Crystal record: SnZrS2Se2 (P-3m1)

This crystal was modelled from HfZrS2Se2 (P-3m1; itself made from HfS2 by substitution) by replacing Hf by Sn.

Method
The geometry is from PBE+D3(BJ) (VASP, 450 eV cutoff) under symmetry constraints. Values from the machine-learned potential PET-OMat-S+D3(BJ) follow a separate relaxation.

Computing times, on virtual CPUs of a shared server
Method | k-points | One run
PBE+D3(BJ) (VASP) | 13×13×4 | 2.7 min on 1 CPU
PET-OMat-S+D3(BJ) | n/a | under 1 s on 1 CPU
One run is the wall time to compute the 6-atom cell from scratch, at fixed geometry with those k-points, plus any analysis of its bands, orbitals and charges, which differs between methods.

The formation energy's elemental references include the S8 molecule.

Structure
data_SnZrS2Se2
_symmetry_space_group_name_H-M 'P-3m1'
_symmetry_Int_Tables_number 164
_cell_length_a 3.704
_cell_length_b 3.704
_cell_length_c 11.757
_cell_angle_alpha 90
_cell_angle_beta 90
_cell_angle_gamma 120
loop_
_atom_site_label
_atom_site_fract_x
_atom_site_fract_y
_atom_site_fract_z
S1 0.6667 0.3333 0.3753
Se1 0.3333 0.6667 0.1374
Zr1 0 0 0
Sn1 0 0 0.5

Zr has 6 Se at 2.68 Å; Sn has 6 S at 2.59 Å.

Properties
Property | Method and value
Band gap (eV) | PBE+D3(BJ) gives 0.02
Formation energy (eV/atom) | PBE+D3(BJ) gives −0.934, PET-OMat-S+D3(BJ) gives −0.943
Volume per atom (Å³) | PBE+D3(BJ) gives 23.29, PET-OMat-S+D3(BJ) gives 23.37
Bulk modulus (GPa) | PET-OMat-S+D3(BJ) gives 37

Stability
At 0 K, PET-OMat-S+D3(BJ) finds no imaginary vibration in a supercell of 24 atoms.